Relaxed structures: ThCoSn

In ThCoSn, one Sn atom in 9 was replaced by Al, Ga or In. All runs used one cell of 27 atoms, in which the atoms and the lattice relaxed.

ThCoSn (P-62m), relaxed in r2SCAN:
{"group": "P-62m", "cell": {"a": 7.34, "c": 4.051}, "sites": [["Co", "1b", 0, 0, 0.5], ["Co", "2c", "1/3", "2/3", 0], ["Sn", "3f", 0, 0.7522, 0], ["Th", "3g", 0, 0.4141, 0.5]]}

ThCoSn (P-62m), relaxed in PBEsol:
{"group": "P-62m", "cell": {"a": 7.249, "c": 4.029}, "sites": [["Co", "1a", 0, 0, 0], ["Co", "2d", "1/3", "2/3", 0.5], ["Sn", "3g", 0, 0.2482, 0.5], ["Th", "3f", 0, 0.5853, 0]]}

Al substituting for Sn in ThCoSn (P-62m), 1 in 9, relaxed in r2SCAN:
27
Lattice="7.3343 -0.0217 4.0279 -3.686 6.3409 4.0279 -3.649 -6.3203 4.0291" pbc="T T T"
Co -0.026 -0.045 2.008
Co -0.016 -4.11 4.03
Co -3.552 -2.069 4.03
Co 3.674 -2.111 4.025
Al -0.855 -1.48 4.016
Sn 1.767 -0.024 4.015
Sn -0.905 1.518 4.015
Co -3.665 2.126 4.025
Th -2.106 -3.647 5.97
Th 1.47 -2.632 6.011
Th -3.014 -0.043 6.011
Co -0.023 -0.039 6.038
Th 1.502 2.601 6.044
Th 4.29 -0.054 6.057
Th -2.192 3.688 6.057
Sn 2.765 -4.771 8.053
Co 0.022 -4.217 8.059
Co -3.663 -2.089 8.059
Sn -0.908 -1.572 8.069
Sn -5.515 0.009 8.053
Sn 1.802 0 8.075
Sn -0.901 1.561 8.075
Sn 2.742 4.75 8.055
Th 1.516 -2.651 10.088
Th -3.054 -0.013 10.088
Co -0.01 -0.017 10.083
Th 1.544 2.675 10.142

Al substituting for Sn in ThCoSn (P-62m), 1 in 9, relaxed in PBEsol:
27
Lattice="7.2424 -0.0186 4.0083 -3.6373 6.2628 4.0083 -3.6055 -6.245 4.0092" pbc="T T T"
Co -0.027 -0.046 1.999
Co -0.012 -4.074 4.011
Co 3.626 -2.086 4.007
Co -3.523 -2.047 4.011
Al -0.851 -1.475 3.999
Sn 1.753 -0.021 3.995
Sn -0.895 1.508 3.995
Co -3.619 2.097 4.007
Th -2.081 -3.605 5.948
Th 1.462 -2.597 5.987
Th -2.98 -0.033 5.987
Co -0.023 -0.039 6.008
Th 4.235 -0.047 6.025
Th 1.486 2.573 6.013
Th -2.158 3.644 6.025
Sn 2.729 -4.708 8.014
Co 0.015 -4.169 8.016
Co -3.618 -2.072 8.016
Sn -0.898 -1.555 8.028
Sn -5.442 0.009 8.014
Sn 1.786 0.001 8.035
Sn -0.892 1.548 8.035
Sn 2.708 4.69 8.014
Th 1.501 -2.616 10.035
Th -3.016 -0.008 10.035
Co -0.008 -0.014 10.033
Th 1.525 2.641 10.087

Ga substituting for Sn in ThCoSn (P-62m), 1 in 9, relaxed in r2SCAN:
27
Lattice="7.326 -0.0081 4.0223 -3.67 6.3404 4.0223 -3.6563 -6.3329 4.023" pbc="T T T"
Co -0.02 -0.035 2.007
Co -0.018 -4.173 4.024
Co -3.605 -2.102 4.024
Co 3.661 -2.107 4.026
Ga -0.884 -1.531 4.016
Sn 1.775 -0.006 4.014
Sn -0.893 1.534 4.014
Co -3.655 2.117 4.026
Th -2.11 -3.655 5.964
Th 1.468 -2.618 6
Th -3.001 -0.038 6
Co -0.014 -0.024 6.031
Th 1.509 2.613 6.034
Th 4.299 -0.042 6.058
Th -2.186 3.702 6.058
Sn 2.752 -4.772 8.035
Co 0.006 -4.218 8.042
Co -3.656 -2.104 8.042
Sn -5.508 -0.002 8.035
Sn 2.75 4.764 8.04
Sn -0.906 -1.57 8.057
Sn 1.804 0.007 8.063
Sn -0.895 1.566 8.063
Th 1.521 -2.647 10.065
Th -3.052 -0.006 10.065
Co -0.007 -0.011 10.065
Th 1.549 2.683 10.126

Ga substituting for Sn in ThCoSn (P-62m), 1 in 9, relaxed in PBEsol:
27
Lattice="7.2355 -0.0077 4.0022 -3.6244 6.2623 4.0022 -3.6115 -6.2552 4.0029" pbc="T T T"
Co -0.021 -0.036 1.997
Co -0.013 -4.123 4.004
Co -3.564 -2.073 4.004
Co 3.616 -2.081 4.005
Ga -0.877 -1.52 3.996
Sn 1.758 -0.007 3.994
Sn -0.885 1.519 3.994
Co -3.611 2.091 4.005
Th -2.084 -3.609 5.94
Th 1.454 -2.586 5.973
Th -2.967 -0.034 5.973
Co -0.016 -0.028 6
Th 4.244 -0.04 6.025
Th 1.491 2.582 6.003
Th -2.156 3.655 6.025
Sn 2.718 -4.708 7.996
Co 0.003 -4.169 8.002
Co -3.612 -2.082 8.002
Sn -0.897 -1.554 8.018
Sn -5.437 0 7.996
Sn 1.787 0.007 8.022
Sn -0.887 1.551 8.022
Sn 2.715 4.702 7.997
Th 1.505 -2.614 10.014
Th -3.016 -0.004 10.014
Co -0.006 -0.01 10.015
Th 1.53 2.65 10.07

In substituting for Sn in ThCoSn (P-62m), 1 in 9, relaxed in r2SCAN:
27
Lattice="7.3559 -0.002 4.0341 -3.6797 6.3694 4.0341 -3.6764 -6.3677 4.0345" pbc="T T T"
Co 0.022 0.037 1.985
Co 3.676 -2.115 4.041
In -0.9 -1.558 4.032
Sn 1.797 -0.01 4.027
Sn -0.907 1.551 4.027
Co -3.67 2.126 4.041
Th -2.151 -3.725 6.028
Th 4.298 -0.003 6.05
Th -2.151 3.721 6.05
Th 1.52 -2.633 6.054
Th -3.04 0 6.054
Co 0.027 0.047 6.081
Th 1.521 2.634 6.052
Sn 2.761 -4.797 8.06
Co -0.007 -4.248 8.06
Co -3.676 -2.13 8.06
Co 3.643 -2.137 8.072
Sn -0.909 -1.574 8.058
Sn -5.535 -0.007 8.06
Sn 1.822 0.005 8.083
Sn -0.906 1.58 8.083
Co -3.672 2.086 8.072
Sn 2.767 4.793 8.08
Th 1.521 -2.649 10.084
Th -3.054 -0.007 10.084
Co -0.007 -0.012 10.089
Th 1.529 2.649 10.11

In substituting for Sn in ThCoSn (P-62m), 1 in 9, relaxed in PBEsol:
27
Lattice="7.2635 -0.0001 4.0132 -3.6318 6.2903 4.0132 -3.6319 -6.2907 4.0136" pbc="T T T"
Co 0.021 0.036 1.976
Co 3.629 -2.09 4.019
In -0.892 -1.545 4.012
Sn 1.779 -0.009 4.007
Sn -0.897 1.537 4.007
Co -3.624 2.098 4.019
Th -2.124 -3.68 5.999
Th 1.502 -2.602 6.022
Th -3.004 0 6.022
Co 0.028 0.049 6.047
Th 4.241 -0.001 6.019
Th 1.504 2.606 6.02
Th -2.121 3.672 6.019
Sn 2.723 -4.735 8.018
Co -0.008 -4.196 8.018
Co -3.63 -2.105 8.018
Co 3.599 -2.108 8.03
Sn -0.9 -1.558 8.016
Sn -5.462 -0.009 8.018
Sn 1.802 0.006 8.042
Sn -0.896 1.563 8.042
Co -3.625 2.063 8.03
Sn 2.732 4.731 8.038
Th 1.503 -2.618 10.032
Th -3.019 -0.007 10.032
Co -0.008 -0.013 10.036
Th 1.512 2.618 10.055
